Relaxed structures: Ba2BiSb2

One point defect at a time was put into Ba2BiSb2: Sb vacancy; Ba vacancy. The perfect cell has 25 atoms. Its lattice was held, and the atoms relaxed.

Ba2BiSb2 (C2/m), relaxed in PBEsol (VASP):
{"group": "C2/m", "cell": {"a": 8.893, "b": 9.987, "c": 4.778, "beta": 122.5}, "sites": [["Ba", "4h", 0, 0.2813, 0.5], ["Bi", "2a", 0, 0, 0], ["Sb", "4i", 0.2037, 0.5, 0.203]]}

A neutral Sb vacancy in Ba2BiSb2 (C2/m), 25-atom cell, relaxed in PBEsol (VASP):
24
Lattice="7.1668 -3.7502 -4.9936 -7.1668 3.7502 -4.9936 9.5557 7.5003 0" pbc="T T T"
Ba 0.131 3.663 -7.831
Ba 4.8 3.76 -7.774
Ba 9.438 3.861 -7.832
Ba 2.447 -0.036 -7.154
Ba 7.051 7.539 -7.158
Bi 7.138 -3.702 -4.994
Sb 4.817 -1.498 -4.994
Sb 4.919 1.47 -4.994
Sb 9.484 1.691 -4.994
Bi 2.289 3.254 -4.994
Bi -2.245 3.576 -4.994
Bi 11.797 3.829 -4.994
Bi 7.277 4.018 -4.994
Sb 0.098 5.68 -4.994
Sb -4.437 5.775 -4.994
Sb 4.556 6.071 -4.994
Sb 9.457 6.198 -4.994
Sb 4.73 9.037 -4.994
Sb -0.114 9.25 -4.994
Ba 2.447 -0.036 -2.834
Ba 7.051 7.539 -2.829
Ba 0.131 3.663 -2.156
Ba 4.8 3.76 -2.214
Ba 9.438 3.861 -2.156

A neutral Ba vacancy in Ba2BiSb2 (C2/m), 25-atom cell, relaxed in PBEsol (VASP):
{"group": "C2", "cell": {"a": 16.177, "b": 9.987, "c": 12.148, "beta": 114.25}, "sites": [["Ba", "2a", 0, 0.9929, 0], ["Ba", "4c", 0.0961, 0.4802, 0.3904], ["Ba", "4c", 0.0985, 0.9182, 0.3982], ["Ba", "4c", 0.2001, 0.4186, 0.8004], ["Ba", "4c", 0.207, 0.9799, 0.8046], ["Bi", "2b", 0, 0.2005, 0.5], ["Bi", "4c", 0.0998, 0.6982, 0.9069], ["Bi", "4c", 0.1962, 0.1984, 0.2949], ["Sb", "4c", 0.0227, 0.1984, 0.7782], ["Sb", "4c", 0.0823, 0.6993, 0.6213], ["Sb", "4c", 0.1166, 0.7038, 0.1756], ["Sb", "4c", 0.1837, 0.1996, 0.0209], ["Sb", "4c", 0.2189, 0.1995, 0.5766]]}
